Relaxed structures: ZrCu5

One point defect at a time was put into ZrCu5: Cu vacancy (16-fold site); Zr vacancy; N interstitial. The perfect cell has 24 atoms. Its lattice was held, and the atoms relaxed.

A neutral Zr vacancy in ZrCu5 (F-43m), 24-atom cell, relaxed in PBEsol (VASP):
{"group": "P-43m", "cell": {"a": 6.798}, "sites": [["Cu", "4e", 0.2535, 0.2535, 0.7465], ["Cu", "4e", 0.3753, 0.3753, 0.3753], ["Cu", "12i", 0.123, 0.123, 0.3733], ["Zr", "3c", 0, 0.5, 0.5]]}

A neutral N interstitial in ZrCu5 (F-43m), 24-atom cell, relaxed in PBEsol (VASP):
25
Lattice="0 0 6.7978 0 -6.7978 0 6.7978 0 0" pbc="T T T"
Zr 0.197 -6.601 0.037
Zr 3.242 -3.556 0.037
N 1.719 -5.079 0.226
Cu 4.369 -6.016 0.826
Cu 5.867 -4.141 0.826
Cu 0.782 -2.429 0.826
Cu 2.657 -0.931 0.826
Cu 5.118 -1.68 1.65
Cu 1.719 -5.079 2.095
Cu 6.003 -5.888 2.561
Cu 4.234 -4.269 2.562
Cu 2.528 -2.564 2.562
Cu 0.91 -0.795 2.561
Zr 6.727 -3.289 3.378
Zr 3.509 -0.07 3.378
Cu 0.865 -5.933 4.235
Cu 2.574 -4.224 4.235
Cu 4.242 -2.555 4.252
Cu 5.994 -0.804 4.252
Cu 5.118 -5.078 5.086
Cu 1.719 -1.679 5.086
Cu 2.723 -6.082 5.756
Cu 0.716 -4.075 5.756
Cu 5.922 -2.484 5.953
Cu 4.314 -0.876 5.953
